Cu2HgSiSe2S2 (Fmm2)

This crystal was built from Cu2HgSiS4 (I-42m) by replacing 50% of the S by Se in an ordered pattern.

Structure relaxed by r2SCAN in our DFT code. Also run on that structure: G0W0@r2SCAN (VASP). Relaxed separately: PBEsol (our DFT code).

Computing times, on virtual CPUs of a shared AMD EPYC server
Method | k-points | One run
r2SCAN (our DFT code) | 6×6×6 | 90 s on 1 CPU
r2SCAN (VASP) | 6×6×6 | not given
PBEsol (our DFT code) | 6×6×6 | 68 s on 1 CPU
MS2 (VASP) | 6×6×6 | not given
HSE06 (our DFT code) | 3×3×3 | 73 s on 1 CPU
HISS (our DFT code) | 3×3×3 | 88 s on 1 CPU
G0W0@r2SCAN (VASP) | 3×3×3 | not given
evGW0@r2SCAN (VASP) | 3×3×3 | not given
One run is the wall time to compute the 8-atom cell from scratch, at fixed geometry with those k-points, plus any analysis of its bands, orbitals and charges, which differs between methods. Semilocal runs correct the energies, forces and stresses of HSE06 (our DFT code) and HISS (our DFT code) for a coarse k-mesh, and a single run's time leaves them out.

The G0W0@r2SCAN gap is rough, as its basis and k-mesh aren't fully converged. Spin-orbit coupling is left out of the properties listed below, though the crystal holds Hg. The formation energy's elemental references include the S8 molecule.

Property | r2SCAN | G0W0@r2SCAN | PBEsol
Band gap (eV) | 0.54 | 0.83 | 0.35
Formation energy (eV/atom) | −0.428 | n/a | −0.357
Volume per atom (Å³) | 20.84 | n/a | 20.36
Bulk modulus (GPa) | n/a | n/a | 76
Harmonic-mean electron mass (m_e) | 0.141 | n/a | 0.103
Harmonic-mean hole mass (m_e) | 0.39 | n/a | n/a

In r2SCAN the gap is direct. The self-consistent evGW0@r2SCAN in the program VASP gives a band gap of 0.95 eV. The hybrid HISS in our DFT code disagrees on the band gap, giving 1.91 eV. The hybrid HSE06 in our DFT code disagrees on the band gap, giving 1.36 eV.

At 0 K, r2SCAN finds no imaginary vibration at the zone centre. Its r2SCAN energy of mixing from Cu2HgSiS4 and Cu2HgSiSe4 in the I-42m structure is +6 meV/atom.

The crystal is orthorhombic (Fmm2). Its primitive cell in fractional coordinates:
a, b, c = 6.619, 6.619, 6.606 Å; α, β, γ = 129.75°, 129.75°, 73.94°
Si 0.5115 0.5115 0
Se 0.151 0.5901 0
Se 0.5901 0.151 0
S 0.4176 0.4176 0.5665
S 0.8511 0.8511 0.4335
Cu 0.2387 0.7387 0.5
Cu 0.7387 0.2387 0.5
Hg 0.0011 0.0011 0